Relaxed structures: CuCl

In CuCl, one Cl atom in 16 was replaced by S, Br or Te. All runs used one cell of 32 atoms, in which the atoms and the lattice relaxed.

S substituting for Cl in CuCl (F-43m), 1 in 16, relaxed in PBE (VASP):
{"group": "I-43m", "cell": {"a": 10.85}, "sites": [["Cl", "6b", 0, 0, 0.5], ["Cl", "24g", 0.0028, 0.2514, 0.7486], ["Cu", "8c", 0.1155, 0.1155, 0.8845], ["Cu", "24g", 0.1242, 0.1242, 0.3714], ["S", "2a", 0, 0, 0]]}

Br substituting for Cl in CuCl (F-43m), 1 in 16, relaxed in PBE (VASP):
{"group": "I-43m", "cell": {"a": 10.887}, "sites": [["Br", "2a", 0, 0, 0], ["Cl", "6b", 0, 0, 0.5], ["Cl", "24g", 0.0001, 0.2519, 0.7481], ["Cu", "8c", 0.1309, 0.1309, 0.8691], ["Cu", "24g", 0.1237, 0.1237, 0.3732]]}

Te substituting for Cl in CuCl (F-43m), 1 in 16, relaxed in PBE (VASP):
{"group": "I-43m", "cell": {"a": 10.941}, "sites": [["Cl", "6b", 0, 0, 0.5], ["Cl", "24g", 0.0018, 0.2558, 0.7442], ["Cu", "8c", 0.1299, 0.1299, 0.8701], ["Cu", "24g", 0.1214, 0.1214, 0.3686], ["Te", "2a", 0, 0, 0]]}
